Orthorhombic CoPt2Al2 from first principles

CoPt2Al2 was modelled from CoNi2Al2 (Imm2; itself made from Al by substitution) by replacing Ni by Pt.

Structure relaxed by PBE in the program Quantum ESPRESSO. Also run on that structure: r2SCAN (VASP). Relaxed separately: the machine-learned potential MACE-MPA-0 and PBEsol (VASP).

Computing times, on virtual CPUs of a shared server
Method | k-points | One run
PBE (Quantum ESPRESSO) | 15×15×15 | 1.8 min on 16 CPUs
PBEsol (VASP) | 15×15×15 | not given
r2SCAN (VASP) | 15×15×15 | not given
MACE-MPA-0 | n/a | under 1 s on 1 CPU
One run is the wall time to compute the 5-atom cell from scratch, at fixed geometry with those k-points, plus any analysis of its bands, orbitals and charges, which differs between methods.

The density of states is a broadened average over interpolated bands, and can be 20% or more from the value at the Fermi level itself. The properties listed below are for a state with no moment on Co.

The crystal is orthorhombic, Imm2 (No. 44), with a = 2.784 Å, b = 3.720 Å, c = 13.569 Å. Its sites are Al 2a (0, 0, 0.0122), 2a (0, 0, 0.3974); Co 2a (0, 0, 0.5814); Pt 2a (0, 0, 0.1925), 2a (0, 0, 0.8165).

Method | Formation energy (eV/atom) | Volume per atom (Å³) | Bulk modulus (GPa) | Density of states at E_F (states/eV per atom)
PBE | −0.485 | 14.05 | n/a | 0.65
MACE-MPA-0 | −0.536 | 14.05 | 179 | n/a
r2SCAN | n/a | n/a | n/a | 0.58
PBEsol | −0.508 | 13.61 | n/a | 0.64

It has no band gap in PBE, and the states at the Fermi level are mainly Co d and Pt d.

At 0 K, MACE-MPA-0 finds no imaginary vibration in a supercell of 40 atoms.